Monoclinic AgCuIn from first principles

The starting structure is that of Cu2In (P6_3/mmc), with 1/2 of the Cu replaced by Ag in one ordered arrangement.

We optimised the atoms and lattice with plane-wave PBEsol, keeping the symmetry. For comparison we relaxed it with r2SCAN.

Computing times, on virtual CPUs of a shared Intel Xeon (Granite Rapids) server
Method | k-points | One run
PBEsol | 7×7×7 | 3.3 min on 4 CPUs
r2SCAN | 7×7×7 | 1.8 min on 6 CPUs
One run is the wall time to compute the 12-atom cell from scratch, at fixed geometry with those k-points, plus any analysis of its bands, orbitals and charges, which differs between methods.

The density of states is a broadened average over interpolated bands, and can be 20% or more from the value at the Fermi level itself.

Formation energy (eV/atom): PBEsol gives 0.017, r2SCAN gives 0.026
Volume per atom (Å³): PBEsol gives 16.40, r2SCAN gives 16.79
Density of states within 0.4 eV of E_F (states/eV per atom): PBEsol gives 0.23, r2SCAN gives 0.22

It has no band gap in PBEsol. The machine-learned potential MACE-MPA-0 has no result, as it relaxes the parent to another structure.

The crystal is monoclinic (Cm). Its primitive cell in extended XYZ format, in Å:
12
Lattice="4.4677 0 0 -2.2338 -2.2676 6.5541 -2.2338 -6.7186 -0.0018" pbc="T T T"
Cu 0 -2.274 1.597
Cu 0 -6.824 1.769
Cu 2.234 -4.345 1.553
Cu 0 -2.172 4.837
Ag -2.234 -6.718 0.085
Ag 0 -4.427 3.158
Ag 0 -6.715 4.917
Ag -2.234 -4.635 4.978
In 2.234 -2.375 3.319
In 2.234 -2.035 0.015
In 0 -4.695 0.171
In -2.234 -6.661 3.085